Triclinic VZr2Se3S3 from first principles

VZr2Se3S3 was modelled from HfZr2S6 (P-31m; itself made from ZrS2 by substitution) by replacing Hf by V, then replacing 50% of the S by Se in an ordered pattern.

Structure relaxed by r2SCAN+D3(BJ) in our DFT code. Also run on that structure: PBEsol+SOC (VASP). Relaxed separately: rVV10 (our DFT code).

Computing times, on virtual CPUs of a shared AMD EPYC server
Method | k-points | One run
r2SCAN+D3(BJ) (our DFT code) | 6×6×6 | 3.7 min on 4 CPUs
rVV10 (our DFT code) | 6×6×6 | 2.5 min on 2 CPUs
PBEsol+SOC (VASP) | 6×6×6 | not given
r2SCAN (our DFT code) | 6×6×6 | 2.9 min on 2 CPUs
HSE12s (our DFT code) | 6×6×6 | 4.3 min on 12 CPUs
HSE06+D3(BJ) (our DFT code) | 6×6×6 | 3.8 min on 16 CPUs
HSE06+D3(BJ) (VASP) | 4×4×3 | not given
PBEsol+DMFT (w2dynamics) | 6×6×6 | not given
One run is the wall time to compute the 9-atom cell from scratch, at fixed geometry with those k-points, plus any analysis of its bands, orbitals and charges, which differs between methods. DMFT's k-points and times are for primitive cells, which can have fewer atoms, and one run covers its bands and all the iterations of its loop.

The formation energy's elemental references include the S8 molecule. Bulk VZr2Se3S3 was computed with parallel spins. At its relaxed geometry under rVV10, the lower of two antiparallel starts ends about 45 meV per magnetic atom higher, and no other order was tried.

Property | Method and value
Formation energy (eV/atom) | r2SCAN+D3(BJ) gives −1.416, rVV10 gives −1.220
Spin moment per atom (μB) | r2SCAN+D3(BJ) gives 0.11, rVV10 gives 0.11, PBEsol+SOC gives 0.11
Volume per atom (Å³) | r2SCAN+D3(BJ) gives 22.56, rVV10 gives 22.92
Bulk modulus (GPa) | rVV10 gives 37

It has no band gap in r2SCAN+D3(BJ). Dynamical mean-field theory (PBEsol+DMFT in w2dynamics; U = 4.9 eV and J = 0.64 eV on V d; a static U of 3 eV on S p and 3 eV on Se p) describes the paramagnet at 600 K. Such results depend on U and J, and some true Mott insulators stay metals. The paramagnet is a metal whose quasiparticles are damped, so its mass enhancement is rough. It has a mass enhancement of 2.1 and unscreened d moments of up to 1.1 μB.

At 0 K, r2SCAN+D3(BJ) finds no imaginary vibration at the zone centre.

{"space_group": "P1 (No. 1)", "abc_angstrom": [5.973, 6.246, 6.264], "angles": [60.35, 89.58, 89.31], "sites": [["S", "1a", 0.7607, 0.001, 0.3231], ["Se", "1a", 0.2643, 0.6801, 0.3193], ["Se", "1a", 0.7326, 0.3248, 0.6795], ["Se", "1a", 0.2625, 0.0023, 0.6814], ["S", "1a", 0.7655, 0.6951, 0.0019], ["S", "1a", 0.2284, 0.3159, 0.9968], ["Zr", "1a", 0.996, 0.327, 0.328], ["Zr", "1a", 0.9967, 0.6642, 0.6665], ["V", "1a", 0.9934, 0.9896, 0.0035]]}